Relaxed structures: ZnTe

A uniaxial stress strained ZnTe along [111]. Positive strain is tensile. The atoms and the rest of the lattice relaxed, so that the only stress is the imposed one.

ZnTe (F-43m), +1% uniaxial strain along [111], relaxed in PBE (GPAW):
{"group": "R3m", "cell": {"a": 4.349, "c": 10.781}, "sites": [["Te", "3a", 0, 0, 0.2506], ["Zn", "3a", 0, 0, 0.4994]]}

ZnTe (F-43m), +2% uniaxial strain along [111], relaxed in PBE (GPAW):
{"group": "R3m", "cell": {"a": 4.34, "c": 10.888}, "sites": [["Te", "3a", 0, 0, 0.2511], ["Zn", "3a", 0, 0, 0.4989]]}

ZnTe (F-43m), +3% uniaxial strain along [111], relaxed in PBE (GPAW):
{"group": "R3m", "cell": {"a": 4.331, "c": 10.995}, "sites": [["Te", "3a", 0, 0, 0.2516], ["Zn", "3a", 0, 0, 0.4984]]}

ZnTe (F-43m), +3% uniaxial strain along [111], other dimensions held, relaxed in PBE (GPAW):
{"group": "R3m", "cell": {"a": 4.358, "c": 10.995}, "sites": [["Te", "3a", 0, 0, 0.7487], ["Zn", "3a", 0, 0, 0.5013]]}
